Computed properties of Ti4Se3Te5 (Cm)

This crystal was derived from Mo4Se3Te5 (Cm; itself made from MoTe2 by substitution) by replacing Mo by Ti.

VASP relaxed the cell in r2SCAN+rVV10, with PBE PAW potentials (Ti_sv, Se, Te), a 450 eV cutoff, Gaussian smearing of 0.1 eV. A copy was also relaxed with rev-vdW-DF2 (VASP).

Computing times, on virtual CPUs of a shared Intel Xeon server
Method | k-points | One run
r2SCAN+rVV10 (VASP) | 9×6×9 | 7.6 min on 16 CPUs
rev-vdW-DF2 (VASP) | 9×6×9 | 3.6 min on 16 CPUs
One run is the wall time to compute the 12-atom cell from scratch, at fixed geometry with those k-points, plus any analysis of its bands, orbitals and charges, which differs between methods.

An atom moved by 0.9 Å as the cell relaxed, so its bonds may not be those that it was built with. The cell's proportions changed by 24% as it relaxed. The density of states is a broadened average over interpolated bands, and can be 20% or more from the value at the Fermi level itself.

The crystal is monoclinic (Cm). Its primitive cell in POSCAR format:
Ti4Se3Te5
1.0
0 3.6625 0
-0.8482 0 6.2829
12.4584 -1.8312 7.1729
Se Ti Te
3 4 5
Direct
0.3123 0.4843 0.6245
0.6865 0.518 0.3729
0.4322 0.2802 0.8643
0.6297 0.9415 0.2594
0.3729 0.0618 0.7457
0.1309 0.4545 0.2618
0.8717 0.534 0.7434
0.8075 0.9924 0.615
0.0632 0.2305 0.1264
0.1954 0.0027 0.3907
0.9379 0.7656 0.8758
0.56 0.7346 0.12

Property | r2SCAN+rVV10 | rev-vdW-DF2
Formation energy (eV/atom) | −0.887 | −0.764
Volume per atom (Å³) | 25.75 | 24.98
Density of states within 0.4 eV of E_F (states/eV per atom) | 0.53 | 0.69

It has no band gap in r2SCAN+rVV10, and the states at the Fermi level are mainly Ti d.